Relaxed structures: MgLa2CoC

Hydrostatic pressure was applied to MgLa2CoC. The atoms and the lattice relaxed at each pressure.

MgLa2CoC (P4/mmm), relaxed in PBEsol (our DFT code):
{"group": "P4/mmm", "cell": {"a": 5.382, "c": 3.642}, "sites": [["C", "1d", 0.5, 0.5, 0.5], ["Co", "1c", 0.5, 0.5, 0], ["La", "2e", 0, 0.5, 0.5], ["Mg", "1a", 0, 0, 0]]}

MgLa2CoC (P4/mmm), relaxed in LDA (Quantum ESPRESSO):
{"group": "P4/mmm", "cell": {"a": 5.336, "c": 3.606}, "sites": [["C", "1d", 0.5, 0.5, 0.5], ["Co", "1c", 0.5, 0.5, 0], ["La", "2e", 0, 0.5, 0.5], ["Mg", "1a", 0, 0, 0]]}

MgLa2CoC (P4/mmm), relaxed in HSE06 (our DFT code):
{"group": "P4/mmm", "cell": {"a": 5.459, "c": 3.64}, "sites": [["C", "1d", 0.5, 0.5, 0.5], ["Co", "1c", 0.5, 0.5, 0], ["La", "2e", 0, 0.5, 0.5], ["Mg", "1a", 0, 0, 0]]}

MgLa2CoC (P4/mmm), at 2 GPa, relaxed in r2SCAN (our DFT code):
{"group": "P4/mmm", "cell": {"a": 5.424, "c": 3.633}, "sites": [["C", "1d", 0.5, 0.5, 0.5], ["Co", "1c", 0.5, 0.5, 0], ["La", "2e", 0, 0.5, 0.5], ["Mg", "1a", 0, 0, 0]]}

MgLa2CoC (P4/mmm), at 2 GPa, relaxed in PBEsol (our DFT code):
{"group": "P4/mmm", "cell": {"a": 5.329, "c": 3.625}, "sites": [["C", "1d", 0.5, 0.5, 0.5], ["Co", "1c", 0.5, 0.5, 0], ["La", "2e", 0, 0.5, 0.5], ["Mg", "1a", 0, 0, 0]]}

MgLa2CoC (P4/mmm), at 2 GPa, relaxed in HSE06 (our DFT code):
{"group": "P4/mmm", "cell": {"a": 5.405, "c": 3.622}, "sites": [["C", "1d", 0.5, 0.5, 0.5], ["Co", "1c", 0.5, 0.5, 0], ["La", "2e", 0, 0.5, 0.5], ["Mg", "1a", 0, 0, 0]]}

MgLa2CoC (P4/mmm), at 4 GPa, relaxed in r2SCAN (our DFT code):
{"group": "P4/mmm", "cell": {"a": 5.373, "c": 3.616}, "sites": [["C", "1d", 0.5, 0.5, 0.5], ["Co", "1c", 0.5, 0.5, 0], ["La", "2e", 0, 0.5, 0.5], ["Mg", "1a", 0, 0, 0]]}

MgLa2CoC (P4/mmm), at 4 GPa, relaxed in PBEsol (our DFT code):
{"group": "P4/mmm", "cell": {"a": 5.282, "c": 3.609}, "sites": [["C", "1d", 0.5, 0.5, 0.5], ["Co", "1c", 0.5, 0.5, 0], ["La", "2e", 0, 0.5, 0.5], ["Mg", "1a", 0, 0, 0]]}

MgLa2CoC (P4/mmm), at 4 GPa, relaxed in HSE06 (our DFT code):
{"group": "P4/mmm", "cell": {"a": 5.356, "c": 3.605}, "sites": [["C", "1d", 0.5, 0.5, 0.5], ["Co", "1c", 0.5, 0.5, 0], ["La", "2e", 0, 0.5, 0.5], ["Mg", "1a", 0, 0, 0]]}

MgLa2CoC (P4/mmm), at 6 GPa, relaxed in r2SCAN (our DFT code):
{"group": "P4/mmm", "cell": {"a": 5.327, "c": 3.601}, "sites": [["C", "1d", 0.5, 0.5, 0.5], ["Co", "1c", 0.5, 0.5, 0], ["La", "2e", 0, 0.5, 0.5], ["Mg", "1a", 0, 0, 0]]}

MgLa2CoC (P4/mmm), at 6 GPa, relaxed in PBEsol (our DFT code):
{"group": "P4/mmm", "cell": {"a": 5.239, "c": 3.594}, "sites": [["C", "1d", 0.5, 0.5, 0.5], ["Co", "1c", 0.5, 0.5, 0], ["La", "2e", 0, 0.5, 0.5], ["Mg", "1a", 0, 0, 0]]}

MgLa2CoC (P4/mmm), at 6 GPa, relaxed in HSE06 (our DFT code):
{"group": "P4/mmm", "cell": {"a": 5.312, "c": 3.589}, "sites": [["C", "1d", 0.5, 0.5, 0.5], ["Co", "1c", 0.5, 0.5, 0], ["La", "2e", 0, 0.5, 0.5], ["Mg", "1a", 0, 0, 0]]}

MgLa2CoC (P4/mmm), at 8 GPa, relaxed in r2SCAN (our DFT code):
{"group": "P4/mmm", "cell": {"a": 5.285, "c": 3.586}, "sites": [["C", "1d", 0.5, 0.5, 0.5], ["Co", "1c", 0.5, 0.5, 0], ["La", "2e", 0, 0.5, 0.5], ["Mg", "1a", 0, 0, 0]]}

MgLa2CoC (P4/mmm), at 8 GPa, relaxed in PBEsol (our DFT code):
{"group": "P4/mmm", "cell": {"a": 5.199, "c": 3.58}, "sites": [["C", "1d", 0.5, 0.5, 0.5], ["Co", "1c", 0.5, 0.5, 0], ["La", "2e", 0, 0.5, 0.5], ["Mg", "1a", 0, 0, 0]]}

MgLa2CoC (P4/mmm), at 8 GPa, relaxed in LDA (Quantum ESPRESSO):
{"group": "P4/mmm", "cell": {"a": 5.165, "c": 3.547}, "sites": [["C", "1d", 0.5, 0.5, 0.5], ["Co", "1c", 0.5, 0.5, 0], ["La", "2e", 0, 0.5, 0.5], ["Mg", "1a", 0, 0, 0]]}

MgLa2CoC (P4/mmm), at 8 GPa, relaxed in HSE06 (our DFT code):
{"group": "P4/mmm", "cell": {"a": 5.271, "c": 3.574}, "sites": [["C", "1d", 0.5, 0.5, 0.5], ["Co", "1c", 0.5, 0.5, 0], ["La", "2e", 0, 0.5, 0.5], ["Mg", "1a", 0, 0, 0]]}
